Ti2TaNb8 (C2/m)

The starting structure is a calculated one from the Alexandria database (agm005976409).

Structure relaxed by r2SCAN in our DFT code. Also run on that structure: the hybrid HSE06 (our DFT code). Relaxed separately: PBEsol (our DFT code) and the machine-learned potential PET-OMat-S.

Computing times, on virtual CPUs of a shared AMD EPYC server
Method | k-points | One run
r2SCAN (our DFT code) | 7×7×5 | 2.1 min on 1 CPU
r2SCAN (VASP) | 7×7×5 | not given
PBEsol (our DFT code) | 7×7×5 | 61 s on 1 CPU
r2SCAN+D3(BJ)-ATM (our DFT code) | 7×7×5 | 73 s on 1 CPU
HSE06 (our DFT code) | 7×7×5 | 2.4 min on 8 CPUs
HISS (our DFT code) | 7×7×5 | 2.2 min on 8 CPUs
PET-OMat-S | n/a | under 1 s on 1 CPU
One run is the wall time to compute the 11-atom cell from scratch, at fixed geometry with those k-points, plus any analysis of its bands, orbitals and charges, which differs between methods.

HSE06 tends to make a metal's bands too wide and its moments too large, so a GGA is often nearer to measurement. The density of states is a broadened average over interpolated bands, and can be 20% or more from the value at the Fermi level itself.

The crystal is monoclinic (C2/m). Its primitive cell in extended XYZ format, in Å:
11
Lattice="6.7502 -2.3599 -0.0312 6.7502 2.3599 -0.0312 -3.5314 0 6.1777" pbc="T T T"
Ti 2.394 0 2.164
Ti 7.574 0 3.951
Nb -0.368 0 2.845
Nb 10.337 0 3.27
Nb -0.735 0 5.543
Nb 10.704 0 0.573
Nb 2.04 0 5.062
Nb 7.929 0 1.053
Nb 5.225 0 1.7
Nb 4.744 0 4.415
Ta 0 0 0

At 0 K, PBEsol finds no imaginary vibration at the zone centre. In r2SCAN it is unstable against its elements.

Property | Method and value
Formation energy (eV/atom) | r2SCAN gives 0.023, PBEsol gives 0.016, PET-OMat-S gives 0.022
Volume per atom (Å³) | r2SCAN gives 17.85, PBEsol gives 17.33, PET-OMat-S gives 18.09
Bulk modulus (GPa) | PBEsol gives 168, PET-OMat-S gives 152
Density of states within 0.4 eV of E_F (states/eV per atom) | r2SCAN gives 1.42, HSE06 gives 1.19, PBEsol gives 1.47
Highest phonon at Γ (cm⁻¹) | PBEsol gives 213, PET-OMat-S gives 192

It has no band gap in r2SCAN, and the states at the Fermi level are mainly Nb d and Ti d. It has none in HSE06 or HISS either.